Relaxed structures: VOF

One point defect at a time was put into VOF: F vacancy; V vacancy; Li interstitial. The perfect cell has 24 atoms. Its lattice was held, and the atoms relaxed.

A neutral F vacancy in VOF (P41212), 24-atom cell, spin-polarized, relaxed in r2SCAN:
23
Lattice="-4.6293 4.6293 0 -4.6293 -4.6293 0 4.6293 0 6.1055" pbc="T T T"
V -4.438 -4.438 0
O -3.118 -3.118 0
F -5.98 -1.351 0
V -4.487 0.142 0
O -3.166 1.463 0
V -2.435 -2.148 1.518
O -3.784 -0.847 1.525
F -5.589 0.979 1.522
F -0.966 0.977 1.52
V -2.47 2.453 1.525
O -3.86 3.737 1.485
O -1.477 3.17 3.036
F -3.27 -3.309 3.052
O -1.46 -1.477 3.069
V -4.765 -0.139 3.051
V -0.139 -0.136 3.055
F -3.309 1.359 3.053
O -0.892 -3.86 4.62
V -2.176 -2.47 4.581
F -3.652 -0.966 4.586
F 0.979 -0.96 4.584
O -0.847 0.846 4.581
V -2.148 2.194 4.588

A neutral F vacancy in VOF (P41212), 24-atom cell, spin-polarized, relaxed in PBEsol:
23
Lattice="-4.6022 4.6022 0 -4.6022 -4.6022 0 4.6022 0 6.0674" pbc="T T T"
V -4.413 -4.413 0
O -3.111 -3.111 0
F -5.957 -1.355 0
V -4.454 0.148 0
O -3.154 1.448 0
V -2.443 -2.133 1.505
O -3.743 -0.841 1.518
F -5.549 0.963 1.51
F -0.946 0.955 1.517
V -2.466 2.441 1.518
O -3.81 3.72 1.479
F -3.233 -3.294 3.036
O -1.44 -1.461 3.042
V -0.145 -0.154 3.037
V -4.756 -0.145 3.03
F -3.294 1.37 3.031
O -1.461 3.162 3.026
V -2.161 -2.466 4.549
F -3.647 -0.946 4.55
O -0.841 0.859 4.549
O -0.882 -3.81 4.588
F 0.963 -0.947 4.557
V -2.133 2.159 4.562

A neutral V vacancy in VOF (P41212), 24-atom cell, spin-polarized, relaxed in r2SCAN:
23
Lattice="-4.6293 4.6293 0 -4.6293 -4.6293 0 4.6293 0 6.1055" pbc="T T T"
O -3.055 -3.03 0.001
F -6.023 -1.377 0.018
F -1.391 -1.387 0.006
V -4.489 0.161 0.015
O -3.162 1.486 0.017
V -2.51 -2.147 1.486
O -3.842 -0.808 1.569
F -5.606 0.95 1.559
V -2.431 2.417 1.588
F -1.055 0.974 1.686
O -3.673 3.632 1.864
F -3.343 -3.212 3.021
O -1.513 -1.401 2.981
V -0.156 -0.141 2.966
F -3.232 1.3 3.12
V -4.793 -0.145 3.172
O -1.42 3.13 3.165
O -1.013 -3.655 4.275
F -3.67 -1.035 4.45
V -2.228 -2.414 4.552
F 0.934 -0.95 4.574
O -0.829 0.804 4.568
V -2.182 2.123 4.659

A neutral V vacancy in VOF (P41212), 24-atom cell, spin-polarized, relaxed in PBEsol:
23
Lattice="-4.6022 4.6022 0 -4.6022 -4.6022 0 4.6022 0 6.0674" pbc="T T T"
O -3.025 -3.009 0.016
F -5.998 -1.378 0.016
F -1.394 -1.376 0.015
V -4.453 0.166 0.016
O -3.169 1.45 0.016
V -2.514 -2.11 1.47
F -5.542 0.928 1.546
O -3.798 -0.814 1.551
V -2.403 2.388 1.584
F -1.024 0.948 1.667
O -3.663 3.565 1.842
V -0.146 -0.156 2.939
F -3.326 -3.181 2.97
O -1.489 -1.382 2.958
F -3.198 1.293 3.129
O -1.4 3.132 3.14
V -4.776 -0.128 3.16
O -1.053 -3.644 4.256
F -3.673 -1.007 4.432
V -2.231 -2.385 4.514
O -0.831 0.822 4.548
F 0.909 -0.923 4.553
V -2.127 2.105 4.628

A neutral Li interstitial in VOF (P41212), 24-atom cell, spin-polarized, relaxed in r2SCAN:
25
Lattice="-4.6293 4.6293 0 -4.6293 -4.6293 0 4.6293 0 6.1055" pbc="T T T"
F -5.997 -1.203 0.038
V -9.049 0.198 0.007
V -4.449 0.168 0.031
O -7.677 1.446 0.014
V -2.396 -2.142 1.523
O -3.789 -0.879 1.529
F -5.47 1.083 1.535
F -0.828 1.099 1.548
V -2.405 2.483 1.524
O -3.783 3.759 1.491
O -1.451 -1.354 3.025
V -4.698 -0.095 3.038
V -0.078 -0.107 3.015
F -3.162 1.284 3.012
F -3.108 -3.331 3.103
O -1.535 3.298 3.143
O -0.738 -3.648 4.562
V -2.101 -2.265 4.577
F 0.911 -1.053 4.604
F -3.657 -0.944 4.591
Li 2.415 -0.075 4.615
O -0.722 0.879 4.563
V -2.115 2.061 4.565
F 3.225 -1.218 6.022
O 1.617 1.411 6.063

A neutral Li interstitial in VOF (P41212), 24-atom cell, spin-polarized, relaxed in PBEsol:
25
Lattice="-4.6022 4.6022 0 -4.6022 -4.6022 0 4.6022 0 6.0674" pbc="T T T"
V -8.995 0.199 0.01
V -4.416 0.177 0.035
O -7.636 1.431 0.02
F -5.952 -1.205 0.051
V -2.389 -2.128 1.517
O -3.754 -0.873 1.521
F -5.432 1.069 1.529
F -0.826 1.083 1.53
V -2.393 2.472 1.515
O -3.744 3.732 1.488
O -1.448 -1.337 3.003
V -4.676 -0.098 3.019
V -0.092 -0.103 2.989
F -3.144 1.289 2.985
F -3.086 -3.298 3.091
O -1.505 3.267 3.122
O -0.723 -3.609 4.533
O -0.731 0.859 4.542
V -2.11 2.027 4.533
V -2.073 -2.241 4.562
F 0.891 -1.041 4.571
F -3.641 -0.925 4.567
Li 2.406 -0.076 4.562
F 3.201 -1.23 5.983
O 1.593 1.409 6.015
